Computed properties of Au2InSn (P-3m1)

Au2InSn was derived from AuSn (P63/mmc) by making a 2 + 2 superlattice of Sn and In (0001) planes.

The DFT code relaxed the cell in r2SCAN, with the DFT code's soft PAW datasets, plane waves to 500 eV, Gaussian smearing of 0.1 eV. A copy was also relaxed with the machine-learned potential PET-OMAD-S.

Computing times, on virtual CPUs of a shared Intel Xeon server
Method | k-points | One run
r2SCAN | 11×11×4 | 2.3 min on 2 CPUs
r2SCAN+D3(BJ)-ATM | 11×11×4 | 1.7 min on 1 CPU
HSE06 | 10×10×4 | 5.6 min on 16 CPUs
PET-OMAD-S | n/a | 1.1 s on 1 CPU
One run is the wall time to compute the 8-atom cell from scratch, at fixed geometry with those k-points, plus any analysis of its bands, orbitals and charges, which differs between methods.

r2SCAN: This metal's shear constants change too much with the k-mesh or smearing to give. The density of states is a broadened average over interpolated bands, and can be 20% or more from the value at the Fermi level itself.

The crystal is trigonal (P-3m1). Its primitive cell in extended XYZ format, in Å:
8
Lattice="4.298 0 0 -2.149 3.7221 0 0 0 11.257" pbc="T T T"
In 0 2.481 1.431
In 2.149 1.241 4.198
Sn 0 2.481 7.032
Sn 2.149 1.241 9.854
Au 0 0 0.019
Au 0 0 5.61
Au 0 0 2.814
Au 0 0 8.443

Property | Method and value
Formation energy (eV/atom) | r2SCAN gives −0.218, PET-OMAD-S gives −0.218
Volume per atom (Å³) | r2SCAN gives 22.51, PET-OMAD-S gives 22.12
Bulk modulus (GPa) | r2SCAN gives 87, PET-OMAD-S gives 85
Density of states within 0.4 eV of E_F (states/eV per atom) | r2SCAN gives 0.33

It has no band gap in r2SCAN, and the states at the Fermi level are mainly Sn p and In p. It has none in HSE06 either.

At 0 K, PBEsol in a DFT program finds no imaginary vibration at the zone centre.